Crystal record: Cu4Ga4SeSTe6 (Pm)

Cu4Ga4SeSTe6 was modelled from In2Ga2SeTe3 (R3m; itself made from InTe by substitution) by replacing 50% of the Se by S in an ordered pattern, then replacing In by Cu.

GPAW relaxed the cell in PBEsol, with GPAW's PBE PAW data sets, plane waves to 550 eV, Gaussian smearing of 0.1 eV. A copy was also relaxed with the machine-learned potential PET-MAD-S 1.6.

Computing times, on virtual CPUs of a shared Intel Xeon server
Method | k-points | One run
PBEsol (GPAW) | 8×5×2 | 2.5 min on 6 CPUs
r2SCAN (VASP) | 8×5×2 | not given
PET-MAD-S 1.6 | n/a | under 1 s on 1 CPU
One run is the wall time to compute the 16-atom cell from scratch, at fixed geometry with those k-points, plus any analysis of its bands, orbitals and charges, which differs between methods.

The formation energy's elemental references include the S8 molecule. The density of states is a broadened average over interpolated bands, and can be 20% or more from the value at the Fermi level itself.

The crystal is monoclinic (Pm). Its primitive cell in POSCAR format:
Cu4Ga4SeSTe6
1.0
-3.8298 0 0
0 -6.9775 0.1762
0 1.9989 12.614
Ga S Se Cu Te
4 1 1 4 6
Direct
0 0.4701 0.4692
0.5 0.99 0.4689
0 0.2338 0.7485
0.5 0.7359 0.7479
0 0.1474 0.3645
0.5 0.6386 0.3609
0 0.0117 0.0091
0.5 0.5121 0.0138
0.5 0.2249 0.2615
0 0.7152 0.2462
0.5 0.8431 0.132
0 0.3339 0.1346
0.5 0.3902 0.6236
0 0.8899 0.6244
0 0.6795 0.8968
0.5 0.1836 0.8982

Method | Formation energy (eV/atom) | Volume per atom (Å³) | Density of states within 0.4 eV of E_F (states/eV per atom)
PBEsol | −0.138 | 21.15 | 0.43
PET-MAD-S 1.6 | −0.150 | 22.00 | n/a

It has no band gap in PBEsol, and the states at the Fermi level are mainly Te p and Cu d.

At 0 K, PET-MAD-S 1.6 finds it unstable, with imaginary vibration at the zone centre (down to 49i cm⁻¹).